Relaxed structures: Sb2Se3

The amount of As in Sb2Se3 was varied, by putting it in place of one Se atom (3-fold site) in cells of 40 and 20 atoms. In each cell the atoms and the lattice relaxed.

As substituting for Se (3-fold site) in Sb2Se3 (Pnma), 4.17% As, relaxed in r2SCAN+D3(BJ) (VASP):
40
Lattice="0 -7.9443 0 12.116 0 0.0285 0.0287 3.9721 11.4119" pbc="T T T"
Sb 1.805 -5.012 0.588
Se 7.608 -4.963 0.584
Se 7.608 -0.995 0.584
Sb 1.805 -0.946 0.588
Se 11.483 -4.954 1.538
Se 11.483 -1.004 1.538
Sb 6.413 -2.979 1.931
Sb 6.418 -6.951 1.965
As 2.65 -6.951 2.285
Se 2.544 -2.979 2.297
Se 8.616 -2.979 3.473
Se 8.629 0.993 3.478
Sb 0.376 0.993 3.687
Sb 0.292 -2.979 3.875
Se 5.458 -4.971 4.21
Se 5.458 -0.987 4.21
Se 1.567 -4.976 5.101
Se 1.567 -0.982 5.101
Sb 7.843 -4.961 5.273
Sb 7.843 -0.998 5.273
Sb 4.329 0.993 6.142
Sb 4.317 -2.979 6.154
Se 10.547 -2.979 6.308
Se 10.516 0.993 6.371
Se 6.7 -2.979 7.204
Se 6.7 0.993 7.214
Sb 11.775 -4.992 7.701
Sb 11.775 -0.967 7.701
Se 3.526 -4.965 7.935
Se 3.526 -0.994 7.935
Se 9.561 -1.019 9.194
Se 9.561 3.005 9.194
Sb 5.718 -0.991 9.486
Sb 5.718 2.977 9.486
Se 0.613 0.993 9.735
Se 0.65 -2.979 9.868
Se 4.521 -2.979 10.841
Se 4.52 0.993 10.829
Sb 10.428 0.993 10.933
Sb 10.427 -2.979 10.996

As substituting for Se (3-fold site) in Sb2Se3 (Pnma), 4.17% As, relaxed in PBE+D3(BJ) (VASP):
40
Lattice="0 -7.9526 0 11.7602 0 0.0614 0.0593 3.9763 11.2171" pbc="T T T"
Sb 1.814 -5.012 0.558
Se 7.396 -4.968 0.589
Sb 1.814 -0.952 0.558
Se 7.396 -0.996 0.589
Se 11.107 -4.962 1.583
Se 11.107 -1.002 1.583
Sb 6.112 -2.982 1.921
Sb 6.108 -6.959 1.971
As 2.654 -6.959 2.283
Se 2.548 -2.982 2.285
Se 8.441 -2.982 3.375
Se 8.449 0.994 3.384
Sb 0.283 0.994 3.631
Sb 0.196 -2.982 3.776
Se 5.271 -4.975 4.131
Se 5.271 -0.99 4.131
Se 1.569 -4.976 5.003
Se 1.569 -0.989 5.003
Sb 7.71 -4.965 5.186
Sb 7.71 -1 5.186
Sb 4.123 -2.982 6.085
Sb 4.135 0.994 6.079
Se 10.23 -2.982 6.247
Se 10.217 0.994 6.275
Se 6.555 -2.982 7.131
Se 6.557 0.994 7.148
Sb 11.573 -4.994 7.591
Sb 11.573 -0.971 7.591
Se 3.366 -4.97 7.876
Se 3.366 -0.994 7.876
Se 9.251 -1.008 9.02
Se 9.251 2.997 9.02
Sb 5.686 -0.993 9.34
Sb 5.686 2.981 9.34
Se 0.677 0.994 9.58
Se 0.696 -2.982 9.672
Se 4.39 -2.982 10.689
Se 4.397 0.994 10.667
Sb 10.067 -2.982 10.829
Sb 10.068 0.994 10.785

As substituting for Se (3-fold site) in Sb2Se3 (Pnma), 8.33% As, relaxed in r2SCAN+D3(BJ) (VASP):
20
Lattice="0 3.9686 0 0.114 0 11.3062 12.2058 0 0.1152" pbc="T T T"
Se 7.657 2.976 0.6
Sb 1.859 2.976 0.702
Se 11.598 2.976 1.653
Sb 6.479 0.992 1.986
As 2.704 0.992 2.321
Se 8.716 0.992 3.467
Sb 0.383 0.992 3.732
Se 5.549 2.976 4.202
Se 1.634 2.976 5.062
Sb 7.944 2.976 5.259
Sb 4.405 0.992 6.153
Se 10.58 0.992 6.35
Se 6.788 0.992 7.205
Sb 11.885 2.976 7.67
Se 3.605 2.976 7.923
Se 9.684 2.976 9.183
Sb 5.822 2.976 9.461
Se 0.674 0.992 9.562
Se 4.619 0.992 10.808
Sb 10.613 0.992 10.914

As substituting for Se (3-fold site) in Sb2Se3 (Pnma), 8.33% As, relaxed in PBE+D3(BJ) (VASP):
20
Lattice="0 3.9724 0 0.1414 0 11.13 11.8149 0 0.1469" pbc="T T T"
Sb 1.817 2.979 0.629
Se 7.42 2.979 0.618
Se 11.147 2.979 1.689
Sb 6.144 0.993 2.005
As 2.696 0.993 2.266
Se 8.505 0.993 3.389
Sb 0.289 0.993 3.662
Se 5.34 2.979 4.146
Se 1.664 2.979 4.931
Sb 7.792 2.979 5.198
Sb 4.197 0.993 6.107
Se 10.287 0.993 6.255
Se 6.632 0.993 7.155
Sb 11.681 2.979 7.588
Se 3.427 2.979 7.879
Se 9.352 2.979 8.999
Sb 5.77 2.979 9.349
Se 0.74 0.993 9.454
Se 4.455 0.993 10.672
Sb 10.207 0.993 10.778
